Relaxed structures: AlB4N3As2

In AlB4N3As2, every Al atom was replaced by Ga or In. Each began in the structure of AlB4N3As2, and the atoms and the lattice relaxed within its symmetry.

GaB4N3As2 (Cm), unstable to distortion according to a learned potential, relaxed in rev-vdW-DF2 (VASP):
{"group": "Cm", "cell": {"a": 8.013, "b": 6.924, "c": 5.111, "beta": 108.0}, "sites": [["As", "2a", 0.1209, 0.5, 0.193], ["As", "2a", 0.1911, 0, 0.9141], ["B", "2a", 0.1816, 0, 0.5265], ["B", "2a", 0.3557, 0.5, 0.4644], ["B", "2a", 0.3911, 0, 0.2392], ["B", "2a", 0.475, 0.5, 0.0177], ["Ga", "2a", 0.0932, 0.5, 0.7431], ["N", "2a", 0.3376, 0.5, 0.7475], ["N", "2a", 0.3554, 0, 0.4932], ["N", "2a", 0.4985, 0.5, 0.328]]}

InB4N3As2 (Cm), unstable to distortion according to a learned potential, relaxed in rev-vdW-DF2 (VASP):
{"group": "Cm", "cell": {"a": 8.278, "b": 6.795, "c": 5.148, "beta": 106.77}, "sites": [["As", "2a", 0.1236, 0.5, 0.2225], ["As", "2a", 0.1941, 0, 0.9085], ["B", "2a", 0.1714, 0, 0.5136], ["B", "2a", 0.362, 0.5, 0.4722], ["B", "2a", 0.3862, 0, 0.2344], ["B", "2a", 0.4833, 0.5, 0.0198], ["In", "2a", 0.0913, 0.5, 0.7421], ["N", "2a", 0.3356, 0, 0.4723], ["N", "2a", 0.3572, 0.5, 0.7569], ["N", "2a", 0.4955, 0.5, 0.3246]]}
